Relaxed structures: YPt2Ni

In YPt2Ni, every Y atom was replaced by La or Lu. Each began in the structure of YPt2Ni, and the atoms and the lattice relaxed within its symmetry.

YPt2Ni (P4/mmm), spin-polarized, relaxed in PBEsol (VASP):
{"group": "P4/mmm", "cell": {"a": 3.978, "c": 4.004}, "sites": [["Ni", "1c", 0.5, 0.5, 0], ["Pt", "2e", 0, 0.5, 0.5], ["Y", "1a", 0, 0, 0]]}

YPt2Ni (P4/mmm), spin-polarized, relaxed in LDA (Quantum ESPRESSO):
{"group": "P4/mmm", "cell": {"a": 3.94, "c": 3.971}, "sites": [["Ni", "1c", 0.5, 0.5, 0], ["Pt", "2e", 0, 0.5, 0.5], ["Y", "1a", 0, 0, 0]]}

YPt2Ni (P4/mmm), spin-polarized, relaxed in BEEF-vdW (VASP):
{"group": "P4/mmm", "cell": {"a": 4.078, "c": 4.063}, "sites": [["Ni", "1c", 0.5, 0.5, 0], ["Pt", "2e", 0, 0.5, 0.5], ["Y", "1a", 0, 0, 0]]}

YPt2Ni (P4/mmm), spin-polarized, relaxed in MS2 (VASP):
{"group": "P4/mmm", "cell": {"a": 3.999, "c": 3.988}, "sites": [["Ni", "1c", 0.5, 0.5, 0], ["Pt", "2e", 0, 0.5, 0.5], ["Y", "1a", 0, 0, 0]]}

LaPt2Ni (P4/mmm), relaxed in PBEsol (VASP):
{"group": "P4/mmm", "cell": {"a": 4.038, "c": 4.197}, "sites": [["La", "1a", 0, 0, 0], ["Ni", "1c", 0.5, 0.5, 0], ["Pt", "2e", 0, 0.5, 0.5]]}

LaPt2Ni (P4/mmm), relaxed in LDA (Quantum ESPRESSO):
{"group": "P4/mmm", "cell": {"a": 4.0, "c": 4.174}, "sites": [["La", "1a", 0, 0, 0], ["Ni", "1c", 0.5, 0.5, 0], ["Pt", "2e", 0, 0.5, 0.5]]}

LaPt2Ni (P4/mmm), relaxed in BEEF-vdW (VASP):
{"group": "P4/mmm", "cell": {"a": 4.162, "c": 4.267}, "sites": [["La", "1a", 0, 0, 0], ["Ni", "1c", 0.5, 0.5, 0], ["Pt", "2e", 0, 0.5, 0.5]]}

LaPt2Ni (P4/mmm), relaxed in MS2 (VASP):
{"group": "P4/mmm", "cell": {"a": 4.038, "c": 4.192}, "sites": [["La", "1a", 0, 0, 0], ["Ni", "1c", 0.5, 0.5, 0], ["Pt", "2e", 0, 0.5, 0.5]]}

LuPt2Ni (P4/mmm), spin-polarized, relaxed in BEEF-vdW (VASP):
{"group": "P4/mmm", "cell": {"a": 4.047, "c": 4.003}, "sites": [["Lu", "1a", 0, 0, 0], ["Ni", "1c", 0.5, 0.5, 0], ["Pt", "2e", 0, 0.5, 0.5]]}

LuPt2Ni (P4/mmm), spin-polarized, relaxed in MS2 (VASP):
{"group": "P4/mmm", "cell": {"a": 3.96, "c": 3.912}, "sites": [["Lu", "1a", 0, 0, 0], ["Ni", "1c", 0.5, 0.5, 0], ["Pt", "2e", 0, 0.5, 0.5]]}
